Relaxed structures: Hf3Te2

The amount of B in Hf3Te2 was varied, by putting it in place of one Te atom in cells of 25 and 10 atoms. In each cell the atoms and the lattice relaxed.

Hf3Te2 (I4/mmm), relaxed in optPBE-vdW (VASP):
{"group": "I4/mmm", "cell": {"a": 3.717, "c": 18.641}, "sites": [["Hf", "2a", 0, 0, 0], ["Hf", "4e", 0, 0, 0.4087], ["Te", "4e", 0, 0, 0.1641]]}

B substituting for Te in Hf3Te2 (I4/mmm), 10% B, relaxed in r2SCAN+rVV10 (VASP):
{"group": "I4", "cell": {"a": 8.172, "c": 18.187}, "sites": [["B", "2a", 0, 0, 0.2803], ["Hf", "2a", 0, 0, 0.4026], ["Hf", "2a", 0, 0, 0.8035], ["Hf", "2a", 0, 0, 0.989], ["Hf", "8c", 0.0937, 0.3059, 0.8983], ["Hf", "8c", 0.0954, 0.2766, 0.2989], ["Hf", "8c", 0.1001, 0.3017, 0.4938], ["Te", "2a", 0, 0, 0.5676], ["Te", "8c", 0.0973, 0.3028, 0.7317], ["Te", "8c", 0.0999, 0.2976, 0.0666]]}

B substituting for Te in Hf3Te2 (I4/mmm), 10% B, relaxed in rev-vdW-DF2 (VASP):
{"group": "I4", "cell": {"a": 8.181, "c": 17.869}, "sites": [["B", "2a", 0, 0, 0.2775], ["Hf", "2a", 0, 0, 0.4022], ["Hf", "2a", 0, 0, 0.8032], ["Hf", "2a", 0, 0, 0.9891], ["Hf", "8c", 0.0936, 0.3065, 0.8982], ["Hf", "8c", 0.0958, 0.2766, 0.2974], ["Hf", "8c", 0.0999, 0.3018, 0.4949], ["Te", "2a", 0, 0, 0.5708], ["Te", "8c", 0.0961, 0.3028, 0.7287], ["Te", "8c", 0.0998, 0.2968, 0.07]]}

B substituting for Te in Hf3Te2 (I4/mmm), 10% B, relaxed in optPBE-vdW (VASP):
{"group": "I4", "cell": {"a": 8.248, "c": 18.577}, "sites": [["B", "2a", 0, 0, 0.2828], ["Hf", "2a", 0, 0, 0.4027], ["Hf", "2a", 0, 0, 0.8061], ["Hf", "2a", 0, 0, 0.9866], ["Hf", "8c", 0.0933, 0.3058, 0.8982], ["Hf", "8c", 0.0954, 0.2761, 0.3013], ["Hf", "8c", 0.1003, 0.3019, 0.4913], ["Te", "2a", 0, 0, 0.5662], ["Te", "8c", 0.0976, 0.303, 0.7332], ["Te", "8c", 0.1, 0.2979, 0.0649]]}

B substituting for Te in Hf3Te2 (I4/mmm), 25% B, relaxed in r2SCAN+rVV10 (VASP):
10
Lattice="3.5754 3.5754 0 3.5805 -3.5805 0 -1.7877 -1.7877 -9.1063" pbc="T T T"
Hf 1.79 -1.79 -9.069
Hf 1.788 1.788 -9.079
Hf 0 0 -7.122
Hf 3.578 -0.003 -7.104
B 1.79 -1.79 -6.86
Te 1.788 1.788 -5.836
Te 0 0 -3.079
Te 3.578 -0.003 -3.1
Hf 1.79 -1.79 -1.708
Hf 1.788 1.788 -1.68

B substituting for Te in Hf3Te2 (I4/mmm), 25% B, relaxed in rev-vdW-DF2 (VASP):
10
Lattice="3.5815 3.5815 0 3.5868 -3.5868 0 -1.7908 -1.7908 -8.887" pbc="T T T"
Hf 1.791 1.791 -8.857
Hf 1.793 -1.793 -8.843
Hf 0 0 -6.907
Hf 3.584 -0.003 -6.888
B 1.793 -1.793 -6.627
Te 1.791 1.791 -5.637
Te 0 0 -3.091
Te 3.584 -0.003 -3.11
Hf 1.793 -1.793 -1.696
Hf 1.791 1.791 -1.665

B substituting for Te in Hf3Te2 (I4/mmm), 25% B, relaxed in optPBE-vdW (VASP):
10
Lattice="3.5951 3.5951 0 3.5995 -3.5995 0 -1.7976 -1.7976 -9.4158" pbc="T T T"
Hf 1.8 -1.8 -9.381
Hf 1.798 1.798 -9.387
Hf 0 0 -7.417
Hf 3.597 -0.002 -7.404
B 1.8 -1.8 -7.161
Te 1.798 1.798 -6.053
Te 3.597 -0.002 -3.155
Te 0 0 -3.135
Hf 1.8 -1.8 -1.712
Hf 1.798 1.798 -1.69
